Relaxed structures: Ga2SbBi

In Ga2SbBi, every Ga atom was replaced by Al or Tl. Each began in the structure of Ga2SbBi, and the atoms and the lattice relaxed within its symmetry.

Ga2SbBi (P-4m2), relaxed in LDA (GPAW):
{"group": "P-4m2", "cell": {"a": 4.346, "c": 6.149}, "sites": [["Bi", "1a", 0, 0, 0], ["Ga", "2g", 0, 0.5, 0.2571], ["Sb", "1c", 0.5, 0.5, 0.5]]}

Ga2SbBi (P-4m2), relaxed in LC-ωPBE (VASP):
{"group": "P-4m2", "cell": {"a": 4.278, "c": 6.117}, "sites": [["Bi", "1a", 0, 0, 0], ["Ga", "2g", 0, 0.5, 0.2564], ["Sb", "1c", 0.5, 0.5, 0.5]]}

Al2SbBi (P-4m2), relaxed in r2SCAN (VASP):
{"group": "P-4m2", "cell": {"a": 4.433, "c": 6.269}, "sites": [["Al", "2g", 0, 0.5, 0.2561], ["Bi", "1a", 0, 0, 0], ["Sb", "1c", 0.5, 0.5, 0.5]]}

Al2SbBi (P-4m2), relaxed in LC-ωPBE (VASP):
{"group": "P-4m2", "cell": {"a": 4.336, "c": 6.2}, "sites": [["Al", "2g", 0, 0.5, 0.2551], ["Bi", "1a", 0, 0, 0], ["Sb", "1c", 0.5, 0.5, 0.5]]}

Tl2SbBi (P-4m2), relaxed in r2SCAN (VASP):
{"group": "P-4m2", "cell": {"a": 4.808, "c": 6.806}, "sites": [["Bi", "1a", 0, 0, 0], ["Sb", "1c", 0.5, 0.5, 0.5], ["Tl", "2g", 0, 0.5, 0.257]]}

Tl2SbBi (P-4m2), relaxed in PBEsol (VASP):
{"group": "P-4m2", "cell": {"a": 4.776, "c": 6.752}, "sites": [["Bi", "1a", 0, 0, 0], ["Sb", "1c", 0.5, 0.5, 0.5], ["Tl", "2g", 0, 0.5, 0.2572]]}

Tl2SbBi (P-4m2), relaxed in LDA (GPAW):
{"group": "P-4m2", "cell": {"a": 4.7, "c": 6.644}, "sites": [["Bi", "1a", 0, 0, 0], ["Sb", "1c", 0.5, 0.5, 0.5], ["Tl", "2g", 0, 0.5, 0.2573]]}

Al2SbBi (P-4m2), held on the lattice of Ga2SbBi, relaxed in r2SCAN (VASP):
{"group": "P-4m2", "cell": {"a": 4.414, "c": 6.238}, "sites": [["Al", "2g", 0, 0.5, 0.2561], ["Bi", "1a", 0, 0, 0], ["Sb", "1c", 0.5, 0.5, 0.5]]}

Al2SbBi (P-4m2), held on the lattice of Ga2SbBi, relaxed in PBEsol (VASP):
{"group": "P-4m2", "cell": {"a": 4.401, "c": 6.214}, "sites": [["Al", "2g", 0, 0.5, 0.2563], ["Bi", "1a", 0, 0, 0], ["Sb", "1c", 0.5, 0.5, 0.5]]}

Al2SbBi (P-4m2), held on the lattice of Ga2SbBi, relaxed in LDA (GPAW):
{"group": "P-4m2", "cell": {"a": 4.35, "c": 6.14}, "sites": [["Al", "2g", 0, 0.5, 0.2567], ["Bi", "1a", 0, 0, 0], ["Sb", "1c", 0.5, 0.5, 0.5]]}
